Relaxed structures: In2Cu2Hf3Se8

In In2Cu2Hf3Se8, one Se atom in 16 (site 3 of 4) was replaced by As or Te. All runs used one cell of 30 atoms, in which the atoms and the lattice relaxed.

In2Cu2Hf3Se8 (P-1), relaxed in PBEsol (VASP):
{"group": "P-1", "cell": {"a": 3.739, "b": 7.353, "c": 13.13, "alpha": 94.57, "beta": 98.18, "gamma": 104.73}, "sites": [["Cu", "2i", 0.3482, 0.8939, 0.803], ["Hf", "1a", 0, 0, 0], ["Hf", "2i", 0.2204, 0.0616, 0.3787], ["In", "2i", 0.366, 0.5257, 0.2055], ["Se", "2i", 0.0367, 0.8846, 0.1881], ["Se", "2i", 0.1626, 0.6805, 0.6451], ["Se", "2i", 0.3442, 0.7333, 0.9551], ["Se", "2i", 0.3847, 0.1886, 0.5813]]}

As substituting for Se (site 3 of 4) in In2Cu2Hf3Se8 (P-1), 1 in 16, relaxed in PBEsol (VASP):
30
Lattice="-7.0343 1.8713 0.1335 -0.001 7.4814 0.0004 -1.2018 -1.8707 -12.9046" pbc="T T T"
Hf -1.24 -1.835 -12.871
Hf -1.259 1.833 -12.864
As -3.128 -0.003 -12.353
Se -3.072 3.744 -12.358
In -4.595 1.816 -10.505
In -4.615 5.67 -10.53
Cu -1.681 0.009 -10.425
Cu -1.683 3.732 -10.393
Se -7.162 3.747 -10.311
Se -7.18 7.477 -10.306
Se -3.026 0 -8.423
Se -3.039 3.739 -8.419
Hf -1.178 1.874 -7.999
Hf -1.187 5.606 -7.993
Se -6.382 1.867 -7.343
Se -6.378 5.615 -7.343
Se -1.847 1.87 -5.428
Se -1.853 5.613 -5.421
Hf -7.046 1.875 -4.78
Hf -7.041 5.61 -4.779
Se -5.19 3.739 -4.353
Se -5.192 7.487 -4.363
Se -1.048 -0.006 -2.454
Se -1.056 3.745 -2.454
In -3.596 5.621 -2.46
Cu -6.555 3.742 -2.387
Cu -6.543 7.48 -2.393
In -3.489 1.858 -2.118
Se -5.218 3.751 -0.394
Se -5.245 7.475 -0.381

As substituting for Se (site 3 of 4) in In2Cu2Hf3Se8 (P-1), 1 in 16, relaxed in r2SCAN (VASP):
30
Lattice="-7.228 1.9033 0.0949 -0.002 7.6056 0.0009 -1.3099 -1.9025 -13.1274" pbc="T T T"
Hf -1.345 -1.87 -13.091
Hf -1.36 1.866 -13.079
Se -3.156 3.803 -12.554
As -3.207 0.001 -12.531
In -4.864 5.765 -10.828
In -4.804 1.852 -10.691
Cu -1.793 0.01 -10.586
Cu -1.807 3.792 -10.554
Se -7.498 3.811 -10.526
Se -7.512 7.6 -10.521
Se -3.103 0 -8.559
Se -3.117 3.798 -8.542
Hf -1.281 1.905 -8.119
Hf -1.297 5.698 -8.134
Se -6.686 1.894 -7.499
Se -6.685 5.712 -7.502
Se -1.873 1.895 -5.52
Se -1.879 5.708 -5.517
Hf -7.262 1.911 -4.902
Hf -7.265 5.696 -4.905
Se -5.433 3.807 -4.501
Se -5.447 7.604 -4.496
In -3.643 5.708 -2.775
Se -1.022 -0.003 -2.489
Cu -6.733 3.805 -2.489
Se -1.028 3.804 -2.487
Cu -6.73 7.607 -2.48
In -3.448 1.891 -1.924
Se -5.444 3.809 -0.457
Se -5.458 7.607 -0.441

Te substituting for Se (site 3 of 4) in In2Cu2Hf3Se8 (P-1), 1 in 16, relaxed in PBEsol (VASP):
30
Lattice="-7.1447 1.8763 -0.0041 0.0009 7.5087 -0.0009 -1.4696 -1.8758 -12.9317" pbc="T T T"
Te -3.554 0.001 -12.39
Se -3.285 3.763 -12.355
Se -7.544 3.748 -10.509
Se -7.499 7.511 -10.506
Cu -1.932 -0.017 -10.393
Cu -1.927 3.77 -10.378
In -4.96 1.941 -10.205
In -4.959 5.569 -10.202
Se -3.206 -0.005 -8.359
Se -3.193 3.759 -8.333
Hf -1.342 1.873 -8.043
Hf -1.334 5.635 -8.041
Se -6.646 1.88 -7.514
Se -6.645 5.626 -7.518
Se -1.934 1.878 -5.425
Se -1.931 5.633 -5.43
Hf -7.244 1.877 -4.903
Hf -7.242 5.633 -4.912
Se -5.379 3.754 -4.571
Se -5.373 7.509 -4.579
In -3.651 1.885 -2.667
Cu -6.688 3.756 -2.556
In -3.683 5.624 -2.646
Cu -6.665 7.506 -2.558
Se -1.082 -0.01 -2.454
Se -1.086 3.767 -2.461
Se -5.339 3.761 -0.578
Se -5.298 7.503 -0.586
Hf -7.135 5.662 -0.03
Hf -7.119 9.35 -0.019

Te substituting for Se (site 3 of 4) in In2Cu2Hf3Se8 (P-1), 1 in 16, relaxed in r2SCAN (VASP):
30
Lattice="-7.3456 1.9089 -0.0184 -0.0003 7.6343 -0.0003 -1.5366 -1.9081 -13.1418" pbc="T T T"
Te -3.612 -0.002 -12.57
Se -3.326 3.824 -12.553
Se -7.843 3.81 -10.685
Se -7.8 7.642 -10.682
Cu -2.021 -0.015 -10.545
Cu -2.008 3.832 -10.537
In -5.166 1.971 -10.365
In -5.158 5.665 -10.341
Se -3.252 -0.005 -8.479
Se -3.24 3.822 -8.471
Hf -1.41 1.905 -8.177
Hf -1.403 5.729 -8.174
Se -6.924 1.913 -7.64
Se -6.925 5.722 -7.642
Se -1.926 1.909 -5.52
Se -1.925 5.726 -5.523
Hf -7.445 1.908 -4.99
Hf -7.444 5.727 -4.997
Se -5.602 3.818 -4.662
Se -5.596 7.635 -4.674
In -3.689 1.914 -2.769
In -3.737 5.715 -2.751
Cu -6.876 3.821 -2.624
Cu -6.848 7.636 -2.626
Se -1.053 -0.012 -2.499
Se -1.058 3.832 -2.503
Se -5.576 3.824 -0.604
Se -5.528 7.63 -0.615
Hf -7.334 5.762 -0.039
Hf -7.321 9.506 -0.028
